Relaxed structures: Zr6CuP2

In Zr6CuP2, every Zr atom was replaced by Ti, Nb or Ta. Each began in the structure of Zr6CuP2, and the atoms and the lattice relaxed within its symmetry.

Zr6CuP2 (P-62m), relaxed in PBEsol (our DFT code):
{"group": "P-62m", "cell": {"a": 7.239, "c": 3.629}, "sites": [["Cu", "1a", 0, 0, 0], ["P", "2d", "1/3", "2/3", 0.5], ["Zr", "3f", 0, 0.417, 0], ["Zr", "3g", 0, 0.743, 0.5]]}

Zr6CuP2 (P-62m), relaxed in LDA (GPAW):
{"group": "P-62m", "cell": {"a": 7.169, "c": 3.598}, "sites": [["Cu", "1a", 0, 0, 0], ["P", "2d", "1/3", "2/3", 0.5], ["Zr", "3f", 0, 0.4182, 0], ["Zr", "3g", 0, 0.7431, 0.5]]}

Zr6CuP2 (P-62m), relaxed in TM (VASP):
{"group": "P-62m", "cell": {"a": 7.276, "c": 3.646}, "sites": [["Cu", "1a", 0, 0, 0], ["P", "2d", "1/3", "2/3", 0.5], ["Zr", "3f", 0, 0.4155, 0], ["Zr", "3g", 0, 0.7435, 0.5]]}

Zr6CuP2 (P-62m), relaxed in HSE06 (our DFT code):
{"group": "P-62m", "cell": {"a": 7.305, "c": 3.661}, "sites": [["Cu", "1a", 0, 0, 0], ["P", "2d", "1/3", "2/3", 0.5], ["Zr", "3f", 0, 0.4153, 0], ["Zr", "3g", 0, 0.7442, 0.5]]}

Ti6CuP2 (P-62m), relaxed in r2SCAN (our DFT code):
{"group": "P-62m", "cell": {"a": 6.766, "c": 3.394}, "sites": [["Cu", "1a", 0, 0, 0], ["P", "2d", "1/3", "2/3", 0.5], ["Ti", "3f", 0, 0.414, 0], ["Ti", "3g", 0, 0.7412, 0.5]]}

Ti6CuP2 (P-62m), relaxed in TM (VASP):
{"group": "P-62m", "cell": {"a": 6.756, "c": 3.365}, "sites": [["Cu", "1a", 0, 0, 0], ["P", "2d", "1/3", "2/3", 0.5], ["Ti", "3f", 0, 0.4134, 0], ["Ti", "3g", 0, 0.7399, 0.5]]}

Ti6CuP2 (P-62m), relaxed in HSE06 (our DFT code):
{"group": "P-62m", "cell": {"a": 6.743, "c": 3.379}, "sites": [["Cu", "1a", 0, 0, 0], ["P", "2d", "1/3", "2/3", 0.5], ["Ti", "3f", 0, 0.4144, 0], ["Ti", "3g", 0, 0.7401, 0.5]]}

Nb6CuP2 (P-62m), relaxed in r2SCAN (our DFT code):
{"group": "P-62m", "cell": {"a": 6.866, "c": 3.528}, "sites": [["Cu", "1a", 0, 0, 0], ["Nb", "3f", 0, 0.4202, 0], ["Nb", "3g", 0, 0.7435, 0.5], ["P", "2d", "1/3", "2/3", 0.5]]}

Nb6CuP2 (P-62m), relaxed in TM (VASP):
{"group": "P-62m", "cell": {"a": 6.838, "c": 3.508}, "sites": [["Cu", "1a", 0, 0, 0], ["Nb", "3f", 0, 0.4187, 0], ["Nb", "3g", 0, 0.7431, 0.5], ["P", "2d", "1/3", "2/3", 0.5]]}

Nb6CuP2 (P-62m), relaxed in HSE06 (our DFT code):
{"group": "P-62m", "cell": {"a": 6.838, "c": 3.514}, "sites": [["Cu", "1a", 0, 0, 0], ["Nb", "3f", 0, 0.4216, 0], ["Nb", "3g", 0, 0.7428, 0.5], ["P", "2d", "1/3", "2/3", 0.5]]}

Ta6CuP2 (P-62m), relaxed in LDA (GPAW):
{"group": "P-62m", "cell": {"a": 6.745, "c": 3.478}, "sites": [["Cu", "1a", 0, 0, 0], ["P", "2d", "1/3", "2/3", 0.5], ["Ta", "3f", 0, 0.4161, 0], ["Ta", "3g", 0, 0.7444, 0.5]]}

Ta6CuP2 (P-62m), relaxed in r2SCAN (our DFT code):
{"group": "P-62m", "cell": {"a": 6.824, "c": 3.522}, "sites": [["Cu", "1a", 0, 0, 0], ["P", "2d", "1/3", "2/3", 0.5], ["Ta", "3f", 0, 0.4176, 0], ["Ta", "3g", 0, 0.7446, 0.5]]}

Ta6CuP2 (P-62m), relaxed in TM (VASP):
{"group": "P-62m", "cell": {"a": 6.804, "c": 3.509}, "sites": [["Cu", "1a", 0, 0, 0], ["P", "2d", "1/3", "2/3", 0.5], ["Ta", "3f", 0, 0.4166, 0], ["Ta", "3g", 0, 0.7443, 0.5]]}

Ta6CuP2 (P-62m), relaxed in HSE06 (our DFT code):
{"group": "P-62m", "cell": {"a": 6.816, "c": 3.523}, "sites": [["Cu", "1a", 0, 0, 0], ["P", "2d", "1/3", "2/3", 0.5], ["Ta", "3f", 0, 0.4188, 0], ["Ta", "3g", 0, 0.7444, 0.5]]}

Nb6CuP2 (P-62m), held on the lattice of Zr6CuP2, relaxed in PBEsol (our DFT code):
{"group": "P-62m", "cell": {"a": 7.239, "c": 3.629}, "sites": [["Cu", "1a", 0, 0, 0], ["Nb", "3f", 0, 0.4259, 0], ["Nb", "3g", 0, 0.7412, 0.5], ["P", "2d", "1/3", "2/3", 0.5]]}

Nb6CuP2 (P-62m), held on the lattice of Zr6CuP2, relaxed in r2SCAN (our DFT code):
{"group": "P-62m", "cell": {"a": 7.314, "c": 3.676}, "sites": [["Cu", "1a", 0, 0, 0], ["Nb", "3f", 0, 0.4308, 0], ["Nb", "3g", 0, 0.7399, 0.5], ["P", "2d", "1/3", "2/3", 0.5]]}

Nb6CuP2 (P-62m), held on the lattice of Zr6CuP2, relaxed in TM (VASP):
{"group": "P-62m", "cell": {"a": 7.279, "c": 3.647}, "sites": [["Cu", "1a", 0, 0, 0], ["Nb", "3f", 0, 0.4254, 0], ["Nb", "3g", 0, 0.7412, 0.5], ["P", "2d", "1/3", "2/3", 0.5]]}

Nb6CuP2 (P-62m), held on the lattice of Zr6CuP2, relaxed in HSE06 (our DFT code):
{"group": "P-62m", "cell": {"a": 7.306, "c": 3.661}, "sites": [["Cu", "1a", 0, 0, 0], ["Nb", "3f", 0, 0.436, 0], ["Nb", "3g", 0, 0.7345, 0.5], ["P", "2d", "1/3", "2/3", 0.5]]}
